Relaxed structures: BaNi2Al9

In BaNi2Al9, one Al atom in 18 (2-fold site) was replaced by Fe, Zn or Sn. All runs used one cell of 24 atoms, in which the atoms and the lattice relaxed.

Fe substituting for Al (2-fold site) in BaNi2Al9 (P6/mmm), 1 in 18, spin-polarized, relaxed in r2SCAN:
{"group": "Cmmm", "cell": {"a": 7.883, "b": 13.678, "c": 7.878}, "sites": [["Al", "2c", 0, 0.5, 0.5], ["Al", "4e", 0.25, 0.25, 0], ["Al", "4f", 0.25, 0.25, 0.5], ["Al", "8n", 0, 0.2139, 0.2512], ["Al", "16r", 0.1739, 0.3951, 0.2437], ["Ba", "2a", 0, 0, 0], ["Ba", "2d", 0, 0, 0.5], ["Fe", "2b", 0, 0.5, 0], ["Ni", "4i", 0, 0.3288, 0], ["Ni", "4j", 0, 0.3335, 0.5]]}

Fe substituting for Al (2-fold site) in BaNi2Al9 (P6/mmm), 1 in 18, spin-polarized, relaxed in PBEsol:
{"group": "Cmmm", "cell": {"a": 7.884, "b": 13.644, "c": 7.77}, "sites": [["Al", "2c", 0, 0.5, 0.5], ["Al", "4e", 0.25, 0.25, 0], ["Al", "4f", 0.25, 0.25, 0.5], ["Al", "8n", 0, 0.2121, 0.2509], ["Al", "16r", 0.1739, 0.3976, 0.2396], ["Ba", "2a", 0, 0, 0], ["Ba", "2d", 0, 0, 0.5], ["Fe", "2b", 0, 0.5, 0], ["Ni", "4i", 0, 0.3277, 0], ["Ni", "4j", 0, 0.333, 0.5]]}

Fe substituting for Al (2-fold site) in BaNi2Al9 (P6/mmm), 1 in 18, spin-polarized, relaxed in HSE06:
{"group": "Cmmm", "cell": {"a": 7.857, "b": 13.681, "c": 7.909}, "sites": [["Al", "2c", 0, 0.5, 0.5], ["Al", "4e", 0.25, 0.25, 0], ["Al", "4f", 0.25, 0.25, 0.5], ["Al", "8n", 0, 0.2129, 0.2512], ["Al", "16r", 0.1761, 0.3948, 0.245], ["Ba", "2a", 0, 0, 0], ["Ba", "2d", 0, 0, 0.5], ["Fe", "2b", 0, 0.5, 0], ["Ni", "4i", 0, 0.3281, 0], ["Ni", "4j", 0, 0.3338, 0.5]]}

Zn substituting for Al (2-fold site) in BaNi2Al9 (P6/mmm), 1 in 18, relaxed in r2SCAN:
{"group": "Cmmm", "cell": {"a": 7.893, "b": 13.684, "c": 7.908}, "sites": [["Al", "2c", 0, 0.5, 0.5], ["Al", "4e", 0.25, 0.25, 0], ["Al", "4f", 0.25, 0.25, 0.5], ["Al", "8n", 0, 0.2149, 0.2503], ["Al", "16r", 0.1767, 0.3933, 0.248], ["Ba", "2a", 0, 0, 0], ["Ba", "2d", 0, 0, 0.5], ["Ni", "4i", 0, 0.3309, 0], ["Ni", "4j", 0, 0.3335, 0.5], ["Zn", "2b", 0, 0.5, 0]]}

Zn substituting for Al (2-fold site) in BaNi2Al9 (P6/mmm), 1 in 18, relaxed in PBEsol:
{"group": "Cmmm", "cell": {"a": 7.88, "b": 13.66, "c": 7.848}, "sites": [["Al", "2c", 0, 0.5, 0.5], ["Al", "4e", 0.25, 0.25, 0], ["Al", "4f", 0.25, 0.25, 0.5], ["Al", "8n", 0, 0.2134, 0.2502], ["Al", "16r", 0.1786, 0.3941, 0.2477], ["Ba", "2a", 0, 0, 0], ["Ba", "2d", 0, 0, 0.5], ["Ni", "4i", 0, 0.3311, 0], ["Ni", "4j", 0, 0.3335, 0.5], ["Zn", "2b", 0, 0.5, 0]]}

Zn substituting for Al (2-fold site) in BaNi2Al9 (P6/mmm), 1 in 18, relaxed in HSE06:
{"group": "Cmmm", "cell": {"a": 7.884, "b": 13.686, "c": 7.911}, "sites": [["Al", "2c", 0, 0.5, 0.5], ["Al", "4e", 0.25, 0.25, 0], ["Al", "4f", 0.25, 0.25, 0.5], ["Al", "8n", 0, 0.2138, 0.2504], ["Al", "16r", 0.1782, 0.3935, 0.2484], ["Ba", "2a", 0, 0, 0], ["Ba", "2d", 0, 0, 0.5], ["Ni", "4i", 0, 0.3301, 0], ["Ni", "4j", 0, 0.3335, 0.5], ["Zn", "2b", 0, 0.5, 0]]}

Sn substituting for Al (2-fold site) in BaNi2Al9 (P6/mmm), 1 in 18, relaxed in r2SCAN:
{"group": "Cmmm", "cell": {"a": 7.913, "b": 13.983, "c": 7.949}, "sites": [["Al", "2c", 0, 0.5, 0.5], ["Al", "4e", 0.25, 0.25, 0], ["Al", "4f", 0.25, 0.25, 0.5], ["Al", "8n", 0, 0.2148, 0.2513], ["Al", "16r", 0.182, 0.3883, 0.256], ["Ba", "2a", 0, 0, 0], ["Ba", "2d", 0, 0, 0.5], ["Ni", "4i", 0, 0.3277, 0], ["Ni", "4j", 0, 0.3348, 0.5], ["Sn", "2b", 0, 0.5, 0]]}

Sn substituting for Al (2-fold site) in BaNi2Al9 (P6/mmm), 1 in 18, relaxed in PBEsol:
{"group": "Cmmm", "cell": {"a": 7.916, "b": 13.91, "c": 7.899}, "sites": [["Al", "2c", 0, 0.5, 0.5], ["Al", "4e", 0.25, 0.25, 0], ["Al", "4f", 0.25, 0.25, 0.5], ["Al", "8n", 0, 0.2138, 0.2513], ["Al", "16r", 0.184, 0.3899, 0.2561], ["Ba", "2a", 0, 0, 0], ["Ba", "2d", 0, 0, 0.5], ["Ni", "4i", 0, 0.3274, 0], ["Ni", "4j", 0, 0.3345, 0.5], ["Sn", "2b", 0, 0.5, 0]]}

Sn substituting for Al (2-fold site) in BaNi2Al9 (P6/mmm), 1 in 18, relaxed in HSE06:
{"group": "Cmmm", "cell": {"a": 7.926, "b": 13.927, "c": 7.949}, "sites": [["Al", "2c", 0, 0.5, 0.5], ["Al", "4e", 0.25, 0.25, 0], ["Al", "4f", 0.25, 0.25, 0.5], ["Al", "8n", 0, 0.2139, 0.2512], ["Al", "16r", 0.1834, 0.3896, 0.2562], ["Ba", "2a", 0, 0, 0], ["Ba", "2d", 0, 0, 0.5], ["Ni", "4i", 0, 0.3271, 0], ["Ni", "4j", 0, 0.3345, 0.5], ["Sn", "2b", 0, 0.5, 0]]}
